Relaxed structures: KLiAg2I4

In KLiAg2I4, a fraction x of the Li atoms was replaced by Na. Every composition used one cell of 16 atoms with 2 of these sites, and the atoms and the lattice relaxed.

KLiAg2I4 (I222), relaxed in r2SCAN (VASP):
{"group": "I222", "cell": {"a": 7.668, "b": 8.321, "c": 8.972}, "sites": [["Ag", "4j", 0, 0.5, 0.1626], ["I", "8k", 0.2187, 0.1948, 0.3342], ["K", "2a", 0, 0, 0], ["Li", "2c", 0, 0, 0.5]]}

KLiAg2I4 (I222), relaxed in PBEsol (VASP):
{"group": "I222", "cell": {"a": 7.523, "b": 8.169, "c": 8.805}, "sites": [["Ag", "4j", 0, 0.5, 0.1629], ["I", "8k", 0.2183, 0.1973, 0.3305], ["K", "2a", 0, 0, 0], ["Li", "2c", 0, 0, 0.5]]}

KLiAg2I4 (I222), relaxed in r2SCAN+rVV10 (VASP):
{"group": "I222", "cell": {"a": 7.625, "b": 8.167, "c": 8.727}, "sites": [["Ag", "4j", 0, 0.5, 0.1665], ["I", "8k", 0.2166, 0.2005, 0.3346], ["K", "2a", 0, 0, 0], ["Li", "2c", 0, 0, 0.5]]}

K2NaLiAg4I8 (P222), unstable to distortion according to a learned potential, relaxed in PBEsol (VASP):
{"group": "P222", "cell": {"a": 7.676, "b": 8.303, "c": 8.855}, "sites": [["Ag", "2r", 0.5, 0, 0.3374], ["Ag", "2s", 0, 0.5, 0.161], ["I", "4u", 0.2381, 0.2062, 0.3136], ["I", "4u", 0.2744, 0.306, 0.8292], ["K", "1a", 0, 0, 0], ["K", "1h", 0.5, 0.5, 0.5], ["Li", "1e", 0.5, 0.5, 0], ["Na", "1d", 0, 0, 0.5]]}

K2NaLiAg4I8 (P222), unstable to distortion according to a learned potential, relaxed in r2SCAN+rVV10 (VASP):
{"group": "P222", "cell": {"a": 7.763, "b": 8.301, "c": 8.765}, "sites": [["Ag", "2r", 0.5, 0, 0.3342], ["Ag", "2s", 0, 0.5, 0.1644], ["I", "4u", 0.2346, 0.2083, 0.3195], ["I", "4u", 0.2764, 0.3026, 0.8323], ["K", "1a", 0, 0, 0], ["K", "1h", 0.5, 0.5, 0.5], ["Li", "1e", 0.5, 0.5, 0], ["Na", "1d", 0, 0, 0.5]]}

KNaAg2I4 (I222), relaxed in r2SCAN (VASP):
{"group": "I222", "cell": {"a": 7.987, "b": 8.511, "c": 9.013}, "sites": [["Ag", "4j", 0, 0.5, 0.1613], ["I", "8k", 0.2444, 0.2025, 0.3194], ["K", "2a", 0, 0, 0], ["Na", "2c", 0, 0, 0.5]]}

KNaAg2I4 (I222), relaxed in PBEsol (VASP):
{"group": "I222", "cell": {"a": 7.863, "b": 8.361, "c": 8.825}, "sites": [["Ag", "4j", 0, 0.5, 0.1624], ["I", "8k", 0.246, 0.2053, 0.3126], ["K", "2a", 0, 0, 0], ["Na", "2c", 0, 0, 0.5]]}
